Relaxed structures: Zr2TeSe

Superlattices of Zr2TeSe and Hf2TeSe were built with (001) interfaces. Each has n planes of Zr and then n of Hf, and n was varied. Indices refer to the conventional cell of the ordered crystal (Pmc21). Each stands free: its atoms and lattice relaxed, so the two kinds of layer share one in-plane lattice. The two pure crystals are given unstrained, in the same structure.

Zr2TeSe (Pmc21), relaxed in r2SCAN:
{"group": "Pmc2_1", "cell": {"a": 3.694, "b": 6.852, "c": 7.241}, "sites": [["Se", "2b", 0.5, 0.167, 0.7814], ["Te", "2a", 0, 0.3242, 0.2087], ["Zr", "2a", 0, 0.0549, 0.5099], ["Zr", "2b", 0.5, 0.4337, 0.4999]]}

HfZrTeSe (Pm), 1 + 1 superlattice, relaxed in PBEsol:
{"group": "Pm", "cell": {"a": 6.717, "b": 3.593, "c": 7.173, "beta": 90.25}, "sites": [["Hf", "1a", 0.8061, 0, 0.0106], ["Hf", "1b", 0.1845, 0.5, 0.9983], ["Se", "1b", 0.5767, 0.5, 0.7866], ["Se", "1b", 0.9229, 0.5, 0.2824], ["Te", "1a", 0.0717, 0, 0.7096], ["Te", "1a", 0.4306, 0, 0.2048], ["Zr", "1a", 0.6961, 0, 0.5122], ["Zr", "1b", 0.3114, 0.5, 0.4955]]}

HfZrTeSe (Pm), 1 + 1 superlattice, relaxed in HSE06:
{"group": "Pm", "cell": {"a": 6.799, "b": 3.614, "c": 7.218, "beta": 90.29}, "sites": [["Hf", "1a", 0.8074, 0, 0.0096], ["Hf", "1b", 0.1805, 0.5, 0.0002], ["Se", "1b", 0.5804, 0.5, 0.7862], ["Se", "1b", 0.9196, 0.5, 0.2836], ["Te", "1a", 0.073, 0, 0.7076], ["Te", "1a", 0.429, 0, 0.2039], ["Zr", "1a", 0.6942, 0, 0.5112], ["Zr", "1b", 0.3159, 0.5, 0.4976]]}

HfZrTeSe (Pm), 2 + 2 superlattice, relaxed in r2SCAN:
{"group": "Pm", "cell": {"a": 6.807, "b": 3.647, "c": 14.507, "beta": 90.01}, "sites": [["Hf", "1a", 0.6903, 0, 0.254], ["Hf", "1a", 0.8044, 0, 0.0056], ["Hf", "1b", 0.1749, 0.5, 0.0024], ["Hf", "1b", 0.3207, 0.5, 0.2495], ["Se", "1b", 0.5824, 0.5, 0.3899], ["Se", "1b", 0.5844, 0.5, 0.8934], ["Se", "1b", 0.9109, 0.5, 0.1425], ["Se", "1b", 0.9223, 0.5, 0.6407], ["Te", "1a", 0.0732, 0, 0.3504], ["Te", "1a", 0.0753, 0, 0.8565], ["Te", "1a", 0.4226, 0, 0.1025], ["Te", "1a", 0.429, 0, 0.6044], ["Zr", "1a", 0.6978, 0, 0.7557], ["Zr", "1a", 0.8075, 0, 0.5041], ["Zr", "1b", 0.1867, 0.5, 0.4977], ["Zr", "1b", 0.3175, 0.5, 0.7505]]}

HfZrTeSe (Pm), 2 + 2 superlattice, relaxed in PBEsol:
{"group": "Pm", "cell": {"a": 6.721, "b": 3.586, "c": 14.367, "beta": 90.01}, "sites": [["Hf", "1a", 0.6923, 0, 0.2548], ["Hf", "1a", 0.8047, 0, 0.0063], ["Hf", "1b", 0.1816, 0.5, 0.0007], ["Hf", "1b", 0.3157, 0.5, 0.2481], ["Se", "1b", 0.5769, 0.5, 0.3906], ["Se", "1b", 0.5782, 0.5, 0.8937], ["Se", "1b", 0.9194, 0.5, 0.1434], ["Se", "1b", 0.9257, 0.5, 0.6409], ["Te", "1a", 0.07, 0, 0.3513], ["Te", "1a", 0.0715, 0, 0.8559], ["Te", "1a", 0.4277, 0, 0.1026], ["Te", "1a", 0.4309, 0, 0.6046], ["Zr", "1a", 0.6984, 0, 0.7561], ["Zr", "1a", 0.8046, 0, 0.5046], ["Zr", "1b", 0.1904, 0.5, 0.497], ["Zr", "1b", 0.312, 0.5, 0.7493]]}

HfZrTeSe (Pm), 2 + 2 superlattice, relaxed in HSE06:
{"group": "Pm", "cell": {"a": 6.795, "b": 3.608, "c": 14.469, "beta": 90.0}, "sites": [["Hf", "1a", 0.6908, 0, 0.2548], ["Hf", "1a", 0.806, 0, 0.0056], ["Hf", "1b", 0.1784, 0.5, 0.0008], ["Hf", "1b", 0.3189, 0.5, 0.2491], ["Se", "1b", 0.5791, 0.5, 0.3917], ["Se", "1b", 0.5804, 0.5, 0.8933], ["Se", "1b", 0.9168, 0.5, 0.1435], ["Se", "1b", 0.9236, 0.5, 0.6414], ["Te", "1a", 0.071, 0, 0.3513], ["Te", "1a", 0.0723, 0, 0.8546], ["Te", "1a", 0.4264, 0, 0.102], ["Te", "1a", 0.4303, 0, 0.6039], ["Zr", "1a", 0.6961, 0, 0.7556], ["Zr", "1a", 0.807, 0, 0.5047], ["Zr", "1b", 0.1866, 0.5, 0.498], ["Zr", "1b", 0.3161, 0.5, 0.7497]]}

Hf2TeSe (Pmc21), relaxed in PBEsol:
{"group": "Pmc2_1", "cell": {"a": 3.556, "b": 6.672, "c": 7.192}, "sites": [["Hf", "2a", 0, 0.0566, 0.5119], ["Hf", "2b", 0.5, 0.4346, 0.4962], ["Se", "2b", 0.5, 0.1742, 0.7866], ["Te", "2a", 0, 0.32, 0.2053]]}

Hf2TeSe (Pmc21), relaxed in HSE06:
{"group": "Pmc2_1", "cell": {"a": 3.576, "b": 6.757, "c": 7.259}, "sites": [["Hf", "2a", 0, 0.0577, 0.5107], ["Hf", "2b", 0.5, 0.4307, 0.4981], ["Se", "2b", 0.5, 0.1708, 0.7872], ["Te", "2a", 0, 0.3216, 0.204]]}
